Mg3Rh2Ni (Cmmm)

The starting structure is a calculated one from the Alexandria database (agm005716420).

Method
r2SCAN: meta-GGA DFT (our DFT code), gave the structure
PBEsol: plane-wave DFT (our DFT code), relaxed for itself

Computing times, on virtual CPUs of a shared AMD EPYC server
Method | k-points | One run
r2SCAN (our DFT code) | 9×9×12 | 49 s on 1 CPU
PBEsol (our DFT code) | 9×9×12 | 35 s on 1 CPU
OFR2 (VASP) | 9×9×12 | not given
r2SCAN+rVV10 (our DFT code) | 9×9×12 | 47 s on 1 CPU
HSE06 (our DFT code) | 7×7×10 | 56 s on 6 CPUs
One run is the wall time to compute the 6-atom cell from scratch, at fixed geometry with those k-points, plus any analysis of its bands, orbitals and charges, which differs between methods.

The properties listed below are for a state with no moment on Ni. The plasma energy is the unscreened one, from the bands' slopes on the Fermi surface, which was sampled on a fine grid of its own, and not on the k-mesh. It is not the plasmon's energy, which is shifted by transitions between bands. Among metals that have been measured, Drude fits to optical data mostly come within 10% of such values for simple and noble metals. They are up to about 40% lower for transition metals and their compounds, and lower still for strongly correlated ones. The mean over directions is a root mean square. The resistivity is only the part that phonons cause in a perfect, ordered crystal, by the Boltzmann equation with harmonic phonons and no thermal expansion. In tests, half of 74 compounds measured 1.1 to 2 times r2SCAN's value, or 1.2 to 2.1 times PBEsol's, in part from their defects. A quarter measured more, carbides often several times as much, and a few about a third less than was computed. The mean over directions is the inverse of the mean conductivity, and is near a polycrystal's value.

Structure
data_Mg3Rh2Ni
_symmetry_space_group_name_H-M 'Cmmm'
_symmetry_Int_Tables_number 65
_cell_length_a 4.303
_cell_length_b 12.922
_cell_length_c 3.111
_cell_angle_alpha 90
_cell_angle_beta 90
_cell_angle_gamma 90
loop_
_atom_site_label
_atom_site_fract_x
_atom_site_fract_y
_atom_site_fract_z
Mg1 0 0 0
Mg2 0 0.3332 0
Ni1 0 0.5 0.5
Rh1 0 0.1633 0.5

Properties
Method | Formation energy (eV/atom) | Volume per atom (Å³) | Resistivity from phonons at 300 K (mean over directions), in μΩ cm | Drude plasma energy (mean over directions), in eV
r2SCAN | −0.366 | 14.41 | 5.73 | 5.67
PBEsol | −0.314 | 14.31 | 6.02 | 5.52

It has no band gap in r2SCAN, and the states at the Fermi level are mainly Rh d and Ni d. It has none in HSE06 either.

Stability
At 0 K, r2SCAN finds no imaginary vibration in a supercell of 216 atoms.